Monoclinic VPdPt4 from first principles

VPdPt4 was derived from VPt5 (C2/m) by replacing 20% of the Pt by Pd in an ordered pattern.

How was it computed?
Structure relaxed by r2SCAN in a DFT program. Relaxed separately: PBEsol and the machine-learned potential PET-OMat-S.

Computing times, on virtual CPUs of a shared AMD EPYC server
Method | k-points | One run
r2SCAN | 9×9×8 | 94 s on 1 CPU
PBEsol | 9×9×8 | 67 s on 1 CPU
PET-OMat-S | n/a | under 1 s on 1 CPU
PBEsol+DMFT (w2dynamics) | 8×8×8 | not given
One run is the wall time to compute the 6-atom cell from scratch, at fixed geometry with those k-points, plus any analysis of its bands, orbitals and charges, which differs between methods. DMFT's k-points and times are for primitive cells, which can have fewer atoms, and one run covers its bands and all the iterations of its loop.

The density of states is a broadened average over interpolated bands, and can be 20% or more from the value at the Fermi level itself.

What does the calculation predict?
Formation energy (eV/atom): r2SCAN gives −0.316, PBEsol gives −0.307, PET-OMat-S gives −0.306
Volume per atom (Å³): r2SCAN gives 14.77, PBEsol gives 14.52, PET-OMat-S gives 15.07
Bulk modulus (GPa): r2SCAN gives 258, PBEsol gives 271, PET-OMat-S gives 221
Density of states within 0.4 eV of E_F (states/eV per atom): r2SCAN gives 1.03, PBEsol gives 1.08
Shear modulus (GPa): r2SCAN gives 90, PBEsol gives 102, PET-OMat-S gives 74
Debye temperature from elasticity (K): r2SCAN gives 309, PBEsol gives 326, PET-OMat-S gives 281

It has no band gap in r2SCAN, and the states at the Fermi level are mainly Pt d and V d. Dynamical mean-field theory (PBEsol+DMFT in w2dynamics; U = 5.1 eV and J = 0.7 eV on Pd d; U = 4.9 eV and J = 0.64 eV on V d) describes the paramagnet at 600 K. Such results depend on U and J. The paramagnet is a Fermi liquid. It has a mass enhancement of 1.2 and no large unscreened d moment.

What is known of its stability?
At 0 K, PBEsol finds no imaginary vibration at the zone centre. Its r2SCAN energy of mixing from VPt5 and VPd5 in the C2/m structure is +5 meV/atom.

Where are the atoms?
data_VPdPt4
_symmetry_space_group_name_H-M 'C2/m'
_symmetry_Int_Tables_number 12
_cell_length_a 4.762
_cell_length_b 8.327
_cell_length_c 4.738
_cell_angle_alpha 90
_cell_angle_beta 109.33
_cell_angle_gamma 90
loop_
_atom_site_label
_atom_site_fract_x
_atom_site_fract_y
_atom_site_fract_z
V1 0 0 0
Pd1 0 0.5 0.5
Pt1 0 0.3343 0
Pt2 0 0.1616 0.5